Crystal record: MoNi6Zn (P4/mmm)

This crystal was derived from MoPd6Zn (P4/mmm) by replacing Pd by Ni.

We optimised the atoms and lattice with plane-wave r2SCAN in our DFT code, keeping the symmetry. For comparison we relaxed it with the hybrid HSE06 (our DFT code), PBEsol (our DFT code) and the machine-learned potential MACE-MPA-0.

Computing times, on virtual CPUs of a shared Intel Xeon server
Method | k-points | One run
r2SCAN (our DFT code) | 9×9×5 | 56 s on 1 CPU
PBEsol (our DFT code) | 9×9×5 | 37 s on 1 CPU
r2SCAN-L (VASP) | 9×9×5 | not given
r2SCAN+rVV10 (our DFT code) | 9×9×5 | 92 s on 1 CPU
HSE06 (our DFT code) | 7×7×4 | 50 s on 4 CPUs
MACE-MPA-0 | n/a | under 1 s on 1 CPU
One run is the wall time to compute the 8-atom cell from scratch, at fixed geometry with those k-points, plus any analysis of its bands, orbitals and charges, which differs between methods.

The properties listed below are for a state with no moment on Ni. HSE06 tends to make a metal's bands too wide and its moments too large, so a GGA is often nearer to measurement. The density of states is a broadened average over interpolated bands, and can be 20% or more from the value at the Fermi level itself. A review of the runs doubts the density of states, as the average over energy may be far from the value at the Fermi level itself, and can even change the other way.

The crystal is tetragonal (P4/mmm). Its primitive cell in POSCAR format:
MoNi6Zn
1.0
3.5699 0 0
0 3.5699 0
0 0 7.0582
Zn Mo Ni
1 1 6
Direct
0 0 0.5
0 0 0
0.5 0.5 0
0.5 0.5 0.5
0 0.5 0.2486
0 0.5 0.7514
0.5 0 0.2486
0.5 0 0.7514

At 0 K, r2SCAN finds no imaginary vibration at the zone centre.

Property | r2SCAN | HSE06 | PBEsol | MACE-MPA-0
Formation energy (eV/atom) | −0.106 | −0.007 | −0.163 | −0.136
Volume per atom (Å³) | 11.24 | 11.25 | 11.15 | 11.66
Bulk modulus (GPa) | n/a | 211 | 226 | 192
Density of states at E_F (states/eV per atom) | 0.38 | 0.23 | 0.40 | n/a
Shear modulus (GPa) | n/a | 104 | 108 | 94
Debye temperature from elasticity (K) | n/a | 491 | 499 | 470
Highest phonon at Γ (cm⁻¹) | 287 | 287 | 290 | 245

It has no band gap in r2SCAN, and the states at the Fermi level are mainly Ni d and Mo d. It has none in HSE06 either.